Relaxed structures: BeGeAs2

In BeGeAs2, one As atom in 20 was replaced by Se or Te. All runs used one cell of 40 atoms, in which the atoms and the lattice relaxed.

BeGeAs2 (I-42d), relaxed in r2SCAN+D3(BJ):
{"group": "I-42d", "cell": {"a": 5.371, "c": 10.79}, "sites": [["As", "8d", 0.221, 0.75, 0.125], ["Be", "4a", 0, 0, 0], ["Ge", "4b", 0, 0, 0.5]]}

Se substituting for As in BeGeAs2 (I-42d), 1 in 20, relaxed in r2SCAN:
40
Lattice="-2.7271 -8.1086 5.4504 2.6891 8.1057 5.4274 -8.1375 2.699 5.4664" pbc="T T T"
Ge -2.719 0.006 2.728
Be -0.006 2.735 2.705
As -1.38 -1.53 4.07
As -4.079 1.506 4.087
As -1.356 3.894 4.075
Be -2.724 -8.099 5.45
Be -2.719 2.701 5.422
Ge -0.023 5.415 5.437
Be -2.727 -2.702 5.458
Ge -5.427 -0.008 5.454
Ge -0.107 -0.044 5.518
As -3.918 -6.759 6.824
As -1.527 -4.054 6.805
As -3.924 -1.355 6.817
As -6.95 1.34 6.809
As -1.584 1.373 6.839
As -3.878 4.076 6.772
As -1.536 6.76 6.802
Ge -5.348 2.658 8.092
Ge -5.445 -2.702 8.169
Be -8.139 -0.007 8.183
Be -2.752 -0.006 8.187
Ge -0.03 2.705 8.166
Be -2.723 5.41 8.168
As -6.799 -1.199 9.536
As -1.39 -1.192 9.533
Se -6.788 4.174 9.533
As -1.381 4.215 9.524
As -4.095 6.58 9.527
As -9.508 -4.218 9.551
As -4.09 1.182 9.562
Ge -8.158 -2.7 10.896
Be -5.469 -0.004 10.9
Ge -2.731 2.711 10.893
Be -5.438 5.429 10.905
As -4.266 4.04 12.247
As -6.653 1.335 12.274
As -6.659 6.75 12.254
Ge -8.172 -0.003 13.638
Be -5.465 2.701 13.617

Se substituting for As in BeGeAs2 (I-42d), 1 in 20, relaxed in PBEsol:
40
Lattice="-2.7114 -8.0735 5.4249 2.68 8.0742 5.4103 -8.1001 2.6907 5.4411" pbc="T T T"
Ge -2.708 0.009 2.715
Be 0 2.716 2.709
As -1.371 -1.541 4.049
As -4.062 1.522 4.07
As -1.353 3.863 4.063
Be -2.709 -8.062 5.425
Be -2.71 -2.69 5.437
Ge -5.402 -0.005 5.43
Be -2.711 2.694 5.403
Ge -0.023 5.395 5.417
Ge -0.102 -0.048 5.494
As -3.875 -6.728 6.796
As -1.536 -4.037 6.78
As -3.884 -1.346 6.786
As -6.94 1.336 6.778
As -1.584 1.373 6.806
As -3.845 4.065 6.75
As -1.546 6.734 6.777
Ge -5.417 -2.687 8.131
Be -8.1 -0.006 8.143
Be -2.73 -0.002 8.147
Ge -5.322 2.641 8.061
Ge -0.022 2.699 8.135
Be -2.708 5.392 8.139
As -9.461 -4.215 9.508
As -6.764 -1.172 9.494
As -1.378 -1.163 9.494
As -4.058 1.16 9.525
Se -6.759 4.169 9.5
As -1.369 4.221 9.488
As -4.073 6.544 9.486
Ge -8.119 -2.683 10.848
Be -5.436 -0.002 10.852
Ge -2.71 2.706 10.853
Be -5.418 5.405 10.851
As -6.591 1.338 12.219
As -4.259 4.031 12.195
As -6.607 6.729 12.201
Ge -8.13 0.008 13.576
Be -5.433 2.7 13.56

Se substituting for As in BeGeAs2 (I-42d), 1 in 20, relaxed in r2SCAN+D3(BJ):
40
Lattice="-2.715 -8.0597 5.4185 2.6796 8.0558 5.3952 -8.0888 2.677 5.4322" pbc="T T T"
Ge -2.702 0.004 2.712
Be 0.003 2.713 2.69
As -1.372 -1.529 4.047
As -4.053 1.499 4.063
As -1.343 3.863 4.051
Be -2.712 -8.049 5.418
Be -2.713 -2.687 5.425
Ge -5.394 -0.01 5.421
Be -2.701 2.683 5.389
Ge -0.019 5.38 5.404
Ge -0.106 -0.043 5.485
As -3.848 4.051 6.731
As -3.894 -6.72 6.785
As -1.525 -4.03 6.765
As -3.897 -1.35 6.779
As -6.912 1.33 6.771
As -1.581 1.365 6.801
As -1.526 6.718 6.761
Ge -5.311 2.638 8.038
Ge -5.413 -2.692 8.119
Be -8.09 -0.014 8.132
Be -2.738 -0.006 8.141
Ge -0.029 2.688 8.116
Be -2.703 5.377 8.12
As -9.456 -4.201 9.493
As -6.757 -1.194 9.479
As -1.381 -1.181 9.478
As -4.068 1.17 9.509
Se -6.733 4.142 9.467
As -1.369 4.193 9.467
As -4.067 6.536 9.47
Ge -8.112 -2.687 10.829
Be -5.439 -0.008 10.836
Ge -2.711 2.692 10.829
Be -5.401 5.387 10.834
As -6.609 1.321 12.203
As -4.242 4.01 12.174
As -6.612 6.7 12.178
Be -5.43 2.678 13.535
Ge -8.125 -0.007 13.554

Te substituting for As in BeGeAs2 (I-42d), 1 in 20, relaxed in r2SCAN:
40
Lattice="-2.7088 -8.1474 5.4502 2.7106 8.1501 5.4552 -8.131 2.7186 5.4519" pbc="T T T"
Be -0.098 2.827 2.614
Ge -2.723 0.016 2.721
As -1.394 -1.536 4.065
As -4.06 1.532 4.086
As -1.359 3.941 4.083
Be -2.731 -2.709 5.441
Ge -5.402 -0.001 5.435
Be -2.695 2.719 5.429
Ge 0.004 5.445 5.454
Ge -0.115 -0.113 5.572
As -3.925 -6.786 6.79
As -1.5 -4.044 6.782
As -3.904 -1.351 6.817
As -6.942 1.336 6.781
As -3.866 4.091 6.779
As -1.515 6.794 6.818
As -1.552 1.382 6.851
Ge -5.301 2.597 8.061
Ge -5.422 -2.69 8.187
Be -8.128 0.016 8.189
Be -2.707 -0.014 8.195
Ge 0.003 2.717 8.191
Be -2.696 5.424 8.175
As -9.487 -4.233 9.539
As -6.787 -1.185 9.543
As -1.343 -1.202 9.546
As -1.358 4.233 9.54
Te -6.769 4.252 9.54
As -4.035 6.621 9.543
As -4.049 1.156 9.571
Ge -8.132 -2.716 10.891
Be -5.438 -0.013 10.915
Ge -2.72 2.725 10.891
Be -5.315 5.54 11.018
As -6.607 1.326 12.306
As -4.208 4.077 12.296
As -6.626 6.825 12.296
Be -5.423 2.722 13.64
Ge -8.128 -0.019 13.657
Be -8.127 2.726 16.351

Te substituting for As in BeGeAs2 (I-42d), 1 in 20, relaxed in PBEsol:
40
Lattice="-2.6991 -8.1105 5.4312 2.6984 8.1141 5.4362 -8.0974 2.7061 5.4351" pbc="T T T"
Be -0.09 2.807 2.615
Ge -2.713 0.017 2.712
As -1.39 -1.548 4.048
As -4.046 1.544 4.073
As -1.352 3.907 4.072
Be -2.698 -8.103 5.426
Be -2.72 -2.697 5.425
Ge -5.38 -0.001 5.418
Be -2.684 2.708 5.41
Ge 0.002 5.424 5.435
Ge -0.125 -0.116 5.559
As -3.892 -6.757 6.768
As -1.511 -4.026 6.759
As -3.871 -1.344 6.795
As -6.934 1.329 6.758
As -1.567 1.382 6.832
As -3.831 4.077 6.754
As -1.528 6.765 6.795
Ge -5.273 2.579 8.027
Be -2.686 5.402 8.148
Ge -5.4 -2.678 8.157
Be -8.094 0.016 8.161
Be -2.698 -0.013 8.167
Ge 0.002 2.708 8.164
As -9.449 -4.231 9.508
As -6.759 -1.163 9.509
As -1.339 -1.177 9.513
As -4.033 1.133 9.543
Te -6.743 4.231 9.51
As -1.354 4.234 9.509
As -4.019 6.577 9.508
Ge -8.1 -2.702 10.853
Be -5.42 -0.01 10.877
Ge -2.71 2.715 10.857
Be -5.301 5.51 10.972
As -6.563 1.325 12.264
As -4.21 4.058 12.253
As -6.585 6.796 12.254
Ge -8.097 -0.015 13.609
Be -5.404 2.713 13.593

Te substituting for As in BeGeAs2 (I-42d), 1 in 20, relaxed in r2SCAN+D3(BJ):
40
Lattice="-2.6922 -8.1033 5.42 2.6939 8.1042 5.4221 -8.0842 2.7037 5.42" pbc="T T T"
Be -0.099 2.811 2.599
Ge -2.706 0.017 2.705
As -1.386 -1.531 4.041
As -4.037 1.527 4.062
As -1.353 3.916 4.06
Be -2.716 -2.695 5.41
Ge -5.371 0 5.403
Be -2.68 2.704 5.398
Ge 0.004 5.414 5.421
Ge -0.115 -0.115 5.54
As -3.897 -6.749 6.75
As -1.494 -4.022 6.743
As -6.907 1.328 6.742
As -3.843 4.068 6.739
As -3.878 -1.344 6.777
As -1.546 1.373 6.81
As -1.511 6.756 6.777
Ge -5.272 2.58 8.016
Ge -5.391 -2.674 8.14
Be -8.081 0.016 8.142
Be -2.691 -0.016 8.146
Ge 0.004 2.699 8.143
Be -2.681 5.394 8.126
As -9.43 -4.215 9.485
As -6.749 -1.174 9.489
As -1.335 -1.192 9.49
As -4.027 1.143 9.515
Te -6.734 4.231 9.484
As -1.351 4.211 9.484
As -4.011 6.579 9.487
Ge -8.086 -2.701 10.828
Ge -2.706 2.708 10.827
Be -5.406 -0.013 10.852
Be -5.285 5.507 10.953
As -6.565 1.319 12.235
As -4.188 4.052 12.224
As -6.584 6.786 12.225
Ge -8.08 -0.02 13.579
Be -5.392 2.706 13.56
Be -8.08 2.71 16.256
